Relaxed structures: MgCdTe2

In strained MgCdTe2, one Mg atom in 7 was replaced by Zn, In or Sb. All runs used one cell of 28 atoms, in which the atoms and the lattice normal to the strained plane relaxed.

Zn substituting for Mg in MgCdTe2 (R3m), under -2% of biaxial strain in the (0001) plane ({111} on the underlying cubic axes), 1 in 7, relaxed in PBEsol (VASP):
{"group": "R3", "cell": {"a": 11.871, "c": 22.554}, "sites": [["Cd", "3a", 0, 0, 0.4266], ["Cd", "9b", 0.0467, 0.8111, 0.092], ["Cd", "9b", 0.1449, 0.4305, 0.4288], ["Mg", "9b", 0.0507, 0.8103, 0.5947], ["Mg", "9b", 0.1414, 0.4261, 0.9289], ["Te", "3a", 0, 0, 0.3027], ["Te", "3a", 0, 0, 0.8112], ["Te", "9b", 0.0451, 0.8173, 0.9678], ["Te", "9b", 0.0454, 0.8075, 0.4714], ["Te", "9b", 0.1425, 0.4286, 0.8056], ["Te", "9b", 0.1457, 0.4289, 0.3045], ["Zn", "3a", 0, 0, 0.9286]]}

In substituting for Mg in MgCdTe2 (R3m), under -2% of biaxial strain in the (0001) plane ({111} on the underlying cubic axes), 1 in 7, relaxed in PBEsol (VASP):
{"group": "R3", "cell": {"a": 11.871, "c": 23.031}, "sites": [["Cd", "3a", 0, 0, 0.4271], ["Cd", "9b", 0.049, 0.8088, 0.0961], ["Cd", "9b", 0.1405, 0.4253, 0.4243], ["In", "3a", 0, 0, 0.9258], ["Mg", "9b", 0.0481, 0.811, 0.5946], ["Mg", "9b", 0.1445, 0.4305, 0.927], ["Te", "3a", 0, 0, 0.3048], ["Te", "3a", 0, 0, 0.7989], ["Te", "9b", 0.0493, 0.8036, 0.9739], ["Te", "9b", 0.05, 0.8117, 0.4734], ["Te", "9b", 0.1418, 0.4266, 0.3027], ["Te", "9b", 0.1428, 0.4272, 0.8058]]}

Sb substituting for Mg in MgCdTe2 (R3m), under -2% of biaxial strain in the (0001) plane ({111} on the underlying cubic axes), 1 in 7, relaxed in PBEsol (VASP):
{"group": "R3", "cell": {"a": 11.871, "c": 23.2}, "sites": [["Cd", "3a", 0, 0, 0.4275], ["Cd", "9b", 0.0499, 0.8101, 0.0996], ["Cd", "9b", 0.1362, 0.4192, 0.4217], ["Mg", "9b", 0.0506, 0.8106, 0.5949], ["Mg", "9b", 0.1468, 0.4283, 0.9279], ["Sb", "3a", 0, 0, 0.9153], ["Te", "3a", 0, 0, 0.3055], ["Te", "3a", 0, 0, 0.788], ["Te", "9b", 0.0475, 0.8056, 0.9773], ["Te", "9b", 0.0509, 0.8126, 0.4744], ["Te", "9b", 0.1414, 0.4243, 0.301], ["Te", "9b", 0.1417, 0.4244, 0.8078]]}
